Relaxed structures: Pt5Al3

In Pt5Al3, every Al atom was replaced by Si, Zn or Ga. Each began in the structure of Pt5Al3, and the atoms and the lattice relaxed within its symmetry.

Pt5Al3 (Pbam), relaxed in r2SCAN (our DFT code):
{"group": "Pbam", "cell": {"a": 5.428, "b": 10.788, "c": 3.969}, "sites": [["Al", "2c", 0, 0.5, 0], ["Al", "4h", 0.1834, 0.8604, 0.5], ["Pt", "2a", 0, 0, 0], ["Pt", "4g", 0.0684, 0.2683, 0], ["Pt", "4h", 0.2076, 0.6072, 0.5]]}

Pt5Al3 (Pbam), relaxed in BEEF-vdW (VASP):
{"group": "Pbam", "cell": {"a": 5.487, "b": 10.891, "c": 4.028}, "sites": [["Al", "2c", 0, 0.5, 0], ["Al", "4h", 0.1785, 0.8598, 0.5], ["Pt", "2a", 0, 0, 0], ["Pt", "4g", 0.0751, 0.2695, 0], ["Pt", "4h", 0.204, 0.6063, 0.5]]}

Pt5Al3 (Pbam), relaxed in r2SCAN+SOC (our DFT code):
{"group": "Pbam", "cell": {"a": 5.424, "b": 10.788, "c": 3.962}, "sites": [["Al", "2c", 0, 0.5, 0], ["Al", "4h", 0.186, 0.8608, 0.5], ["Pt", "2a", 0, 0, 0], ["Pt", "4g", 0.0653, 0.2674, 0], ["Pt", "4h", 0.209, 0.6076, 0.5]]}

Pt5Al3 (Pbam), relaxed in HSE06 (our DFT code):
{"group": "Pbam", "cell": {"a": 5.427, "b": 10.761, "c": 3.961}, "sites": [["Al", "2c", 0, 0.5, 0], ["Al", "4h", 0.1792, 0.8592, 0.5], ["Pt", "2a", 0, 0, 0], ["Pt", "4g", 0.0702, 0.2683, 0], ["Pt", "4h", 0.2059, 0.6067, 0.5]]}

Pt5Al3 (Pbam), relaxed in HSE03 (our DFT code):
{"group": "Pbam", "cell": {"a": 5.431, "b": 10.768, "c": 3.964}, "sites": [["Al", "2c", 0, 0.5, 0], ["Al", "4h", 0.1794, 0.8592, 0.5], ["Pt", "2a", 0, 0, 0], ["Pt", "4g", 0.0701, 0.2683, 0], ["Pt", "4h", 0.206, 0.6066, 0.5]]}

Pt5Si3 (Pbam), unstable to distortion according to a learned potential, relaxed in PBEsol (our DFT code):
{"group": "Pbam", "cell": {"a": 6.152, "b": 11.526, "c": 3.356}, "sites": [["Pt", "2a", 0, 0, 0], ["Pt", "4g", 0.1691, 0.3174, 0], ["Pt", "4h", 0.1859, 0.6243, 0.5], ["Si", "2c", 0, 0.5, 0], ["Si", "4h", 0.058, 0.8314, 0.5]]}

Pt5Si3 (Pbam), unstable to distortion according to a learned potential, relaxed in BEEF-vdW (VASP):
{"group": "Pbam", "cell": {"a": 6.27, "b": 11.649, "c": 3.412}, "sites": [["Pt", "2a", 0, 0, 0], ["Pt", "4g", 0.1771, 0.3192, 0], ["Pt", "4h", 0.1813, 0.624, 0.5], ["Si", "2c", 0, 0.5, 0], ["Si", "4h", 0.0526, 0.8309, 0.5]]}

Pt5Si3 (Pbam), unstable to distortion according to a learned potential, relaxed in r2SCAN+SOC (our DFT code):
{"group": "Pbam", "cell": {"a": 6.104, "b": 11.492, "c": 3.446}, "sites": [["Pt", "2a", 0, 0, 0], ["Pt", "4g", 0.1787, 0.3192, 0], ["Pt", "4h", 0.1792, 0.6243, 0.5], ["Si", "2c", 0, 0.5, 0], ["Si", "4h", 0.0536, 0.8311, 0.5]]}

Pt5Si3 (Pbam), unstable to distortion according to a learned potential, relaxed in HSE06 (our DFT code):
{"group": "Pbam", "cell": {"a": 6.225, "b": 11.555, "c": 3.32}, "sites": [["Pt", "2a", 0, 0, 0], ["Pt", "4g", 0.171, 0.3202, 0], ["Pt", "4h", 0.1874, 0.6261, 0.5], ["Si", "2c", 0, 0.5, 0], ["Si", "4h", 0.056, 0.8309, 0.5]]}

Pt5Si3 (Pbam), unstable to distortion according to a learned potential, relaxed in HSE03 (our DFT code):
{"group": "Pbam", "cell": {"a": 6.21, "b": 11.552, "c": 3.339}, "sites": [["Pt", "2a", 0, 0, 0], ["Pt", "4g", 0.1716, 0.3199, 0], ["Pt", "4h", 0.1866, 0.6258, 0.5], ["Si", "2c", 0, 0.5, 0], ["Si", "4h", 0.0562, 0.8311, 0.5]]}

Pt5Zn3 (Pbam), relaxed in PBEsol (our DFT code):
{"group": "Pbam", "cell": {"a": 5.404, "b": 10.734, "c": 3.941}, "sites": [["Pt", "2a", 0, 0, 0], ["Pt", "4g", 0.0416, 0.2572, 0], ["Pt", "4h", 0.2164, 0.6149, 0.5], ["Zn", "2c", 0, 0.5, 0], ["Zn", "4h", 0.211, 0.8673, 0.5]]}

Pt5Zn3 (Pbam), relaxed in BEEF-vdW (VASP):
{"group": "Pbam", "cell": {"a": 5.518, "b": 10.953, "c": 4.035}, "sites": [["Pt", "2a", 0, 0, 0], ["Pt", "4g", 0.0458, 0.2581, 0], ["Pt", "4h", 0.2141, 0.6137, 0.5], ["Zn", "2c", 0, 0.5, 0], ["Zn", "4h", 0.2069, 0.8659, 0.5]]}

Pt5Zn3 (Pbam), relaxed in r2SCAN+SOC (our DFT code):
{"group": "Pbam", "cell": {"a": 5.434, "b": 10.788, "c": 3.955}, "sites": [["Pt", "2a", 0, 0, 0], ["Pt", "4g", 0.0388, 0.2569, 0], ["Pt", "4h", 0.2178, 0.6148, 0.5], ["Zn", "2c", 0, 0.5, 0], ["Zn", "4h", 0.2127, 0.8672, 0.5]]}

Pt5Zn3 (Pbam), relaxed in HSE06 (our DFT code):
{"group": "Pbam", "cell": {"a": 5.445, "b": 10.818, "c": 3.956}, "sites": [["Pt", "2a", 0, 0, 0], ["Pt", "4g", 0.0369, 0.2573, 0], ["Pt", "4h", 0.219, 0.6145, 0.5], ["Zn", "2c", 0, 0.5, 0], ["Zn", "4h", 0.2119, 0.8663, 0.5]]}

Pt5Zn3 (Pbam), relaxed in HSE03 (our DFT code):
{"group": "Pbam", "cell": {"a": 5.449, "b": 10.826, "c": 3.959}, "sites": [["Pt", "2a", 0, 0, 0], ["Pt", "4g", 0.037, 0.2572, 0], ["Pt", "4h", 0.219, 0.6146, 0.5], ["Zn", "2c", 0, 0.5, 0], ["Zn", "4h", 0.2121, 0.8663, 0.5]]}

Pt5Ga3 (Pbam), relaxed in r2SCAN (our DFT code):
{"group": "Pbam", "cell": {"a": 5.528, "b": 10.918, "c": 3.945}, "sites": [["Ga", "2c", 0, 0.5, 0], ["Ga", "4h", 0.1725, 0.8571, 0.5], ["Pt", "2a", 0, 0, 0], ["Pt", "4g", 0.071, 0.271, 0], ["Pt", "4h", 0.2108, 0.6073, 0.5]]}

Pt5Ga3 (Pbam), relaxed in PBEsol (our DFT code):
{"group": "Pbam", "cell": {"a": 5.493, "b": 10.861, "c": 3.937}, "sites": [["Ga", "2c", 0, 0.5, 0], ["Ga", "4h", 0.1779, 0.8581, 0.5], ["Pt", "2a", 0, 0, 0], ["Pt", "4g", 0.067, 0.2687, 0], ["Pt", "4h", 0.2115, 0.6078, 0.5]]}

Pt5Ga3 (Pbam), relaxed in BEEF-vdW (VASP):
{"group": "Pbam", "cell": {"a": 5.604, "b": 11.072, "c": 4.008}, "sites": [["Ga", "2c", 0, 0.5, 0], ["Ga", "4h", 0.1705, 0.8571, 0.5], ["Pt", "2a", 0, 0, 0], ["Pt", "4g", 0.074, 0.2709, 0], ["Pt", "4h", 0.2082, 0.607, 0.5]]}

Pt5Ga3 (Pbam), relaxed in r2SCAN+SOC (our DFT code):
{"group": "Pbam", "cell": {"a": 5.524, "b": 10.912, "c": 3.942}, "sites": [["Ga", "2c", 0, 0.5, 0], ["Ga", "4h", 0.1754, 0.8577, 0.5], ["Pt", "2a", 0, 0, 0], ["Pt", "4g", 0.0683, 0.2702, 0], ["Pt", "4h", 0.2122, 0.6077, 0.5]]}

Pt5Ga3 (Pbam), relaxed in HSE06 (our DFT code):
{"group": "Pbam", "cell": {"a": 5.527, "b": 10.884, "c": 3.946}, "sites": [["Ga", "2c", 0, 0.5, 0], ["Ga", "4h", 0.1731, 0.8568, 0.5], ["Pt", "2a", 0, 0, 0], ["Pt", "4g", 0.0682, 0.2695, 0], ["Pt", "4h", 0.21, 0.6071, 0.5]]}

Pt5Ga3 (Pbam), relaxed in HSE03 (our DFT code):
{"group": "Pbam", "cell": {"a": 5.531, "b": 10.895, "c": 3.949}, "sites": [["Ga", "2c", 0, 0.5, 0], ["Ga", "4h", 0.1732, 0.8568, 0.5], ["Pt", "2a", 0, 0, 0], ["Pt", "4g", 0.0682, 0.2695, 0], ["Pt", "4h", 0.2102, 0.6071, 0.5]]}

Pt5Zn3 (Pbam), held on the lattice of Pt5Al3, relaxed in r2SCAN (our DFT code):
{"group": "Pbam", "cell": {"a": 5.427, "b": 10.788, "c": 3.969}, "sites": [["Pt", "2a", 0, 0, 0], ["Pt", "4g", 0.0422, 0.2579, 0], ["Pt", "4h", 0.2154, 0.6138, 0.5], ["Zn", "2c", 0, 0.5, 0], ["Zn", "4h", 0.2092, 0.8664, 0.5]]}

Pt5Zn3 (Pbam), held on the lattice of Pt5Al3, relaxed in PBEsol (our DFT code):
{"group": "Pbam", "cell": {"a": 5.413, "b": 10.756, "c": 3.954}, "sites": [["Pt", "2a", 0, 0, 0], ["Pt", "4g", 0.0413, 0.2572, 0], ["Pt", "4h", 0.2166, 0.6149, 0.5], ["Zn", "2c", 0, 0.5, 0], ["Zn", "4h", 0.211, 0.8671, 0.5]]}

Pt5Zn3 (Pbam), held on the lattice of Pt5Al3, relaxed in BEEF-vdW (VASP):
{"group": "Pbam", "cell": {"a": 5.487, "b": 10.891, "c": 4.028}, "sites": [["Pt", "2a", 0, 0, 0], ["Pt", "4g", 0.0477, 0.2582, 0], ["Pt", "4h", 0.2127, 0.6135, 0.5], ["Zn", "2c", 0, 0.5, 0], ["Zn", "4h", 0.2056, 0.8658, 0.5]]}

Pt5Zn3 (Pbam), held on the lattice of Pt5Al3, relaxed in r2SCAN+SOC (our DFT code):
{"group": "Pbam", "cell": {"a": 5.424, "b": 10.787, "c": 3.962}, "sites": [["Pt", "2a", 0, 0, 0], ["Pt", "4g", 0.0392, 0.257, 0], ["Pt", "4h", 0.2175, 0.6148, 0.5], ["Zn", "2c", 0, 0.5, 0], ["Zn", "4h", 0.2124, 0.8672, 0.5]]}

Pt5Zn3 (Pbam), held on the lattice of Pt5Al3, relaxed in HSE06 (our DFT code):
{"group": "Pbam", "cell": {"a": 5.428, "b": 10.761, "c": 3.96}, "sites": [["Pt", "2a", 0, 0, 0], ["Pt", "4g", 0.0381, 0.2574, 0], ["Pt", "4h", 0.2183, 0.6145, 0.5], ["Zn", "2c", 0, 0.5, 0], ["Zn", "4h", 0.2114, 0.8663, 0.5]]}

Pt5Zn3 (Pbam), held on the lattice of Pt5Al3, relaxed in HSE03 (our DFT code):
{"group": "Pbam", "cell": {"a": 5.431, "b": 10.768, "c": 3.964}, "sites": [["Pt", "2a", 0, 0, 0], ["Pt", "4g", 0.0382, 0.2573, 0], ["Pt", "4h", 0.2183, 0.6145, 0.5], ["Zn", "2c", 0, 0.5, 0], ["Zn", "4h", 0.2115, 0.8663, 0.5]]}
